Crystal record: PtNi7B4 (Cmm2)

PtNi7B4 was modelled from FeNi7B4 (Cmm2; itself made from Ni2B by substitution) by replacing Fe by Pt.

How was it computed?
Our DFT code relaxed the cell in r2SCAN, with our DFT code's soft PAW datasets, plane waves to 500 eV, Gaussian smearing of 0.1 eV. A copy was also relaxed with the hybrid HSE06 (our DFT code) and PBEsol (our DFT code).

Computing times, on virtual CPUs of a shared AMD EPYC server
Method | k-points | One run
r2SCAN (our DFT code) | 8×8×4 | 1.9 min on 1 CPU
PBEsol (our DFT code) | 8×8×4 | 74 s on 1 CPU
r2SCAN+rVV10 (VASP) | 8×8×4 | not given
OFR2 (VASP) | 8×8×4 | not given
HSEsol (our DFT code) | 8×8×4 | 2 min on 8 CPUs
HSE06 (our DFT code) | 8×8×4 | 2.1 min on 16 CPUs
PBEsol+DMFT (w2dynamics) | 10×10×6 | not given
One run is the wall time to compute the 12-atom cell from scratch, at fixed geometry with those k-points, plus any analysis of its bands, orbitals and charges, which differs between methods. DMFT's k-points and times are for primitive cells, which can have fewer atoms, and one run covers its bands and all the iterations of its loop.

The properties listed below are for a state with no moment on Ni. HSE06 tends to make a metal's bands too wide and its moments too large, so a GGA is often nearer to measurement. The density of states is a broadened average over interpolated bands, and can be 20% or more from the value at the Fermi level itself.

Where are the atoms?
data_PtNi7B4
_symmetry_space_group_name_H-M 'Cmm2'
_symmetry_Int_Tables_number 35
_cell_length_a 4.294
_cell_length_b 7.065
_cell_length_c 7.149
_cell_angle_alpha 90
_cell_angle_beta 90
_cell_angle_gamma 90
loop_
_atom_site_label
_atom_site_fract_x
_atom_site_fract_y
_atom_site_fract_z
B1 0.25 0.25 0.0114
B2 0.25 0.25 0.4974
Pt1 0 0.5 0.9111
Ni1 0 0.3288 0.2564
Ni2 0 0 0.0932
Ni3 0 0 0.4214
Ni4 0 0.1695 0.7383
Ni5 0 0.5 0.5673

What does the calculation predict?
Property | r2SCAN | HSE06 | PBEsol
Formation energy (eV/atom) | −0.243 | −0.197 | −0.304
Volume per atom (Å³) | 9.04 | 9.00 | 8.98
Bulk modulus (GPa) | 275 | n/a | 280
Density of states within 0.4 eV of E_F (states/eV per atom) | 0.61 | 0.37 | 0.64

It has no band gap in r2SCAN, and the states at the Fermi level are mainly Ni d. It has none in HSEsol or HSE06 either. Dynamical mean-field theory (PBEsol+DMFT in w2dynamics; U = 8.5 eV and J = 0.93 eV on Ni d) describes the paramagnet at 600 K. Such results depend on U and J. The paramagnet is a Fermi liquid. It has a mass enhancement of 1.4 and no large unscreened d moment.

What is known of its stability?
At 0 K, PBEsol finds no imaginary vibration at the zone centre, though the machine-learned potential PET-OMat-S finds a vibration that is very soft or unstable.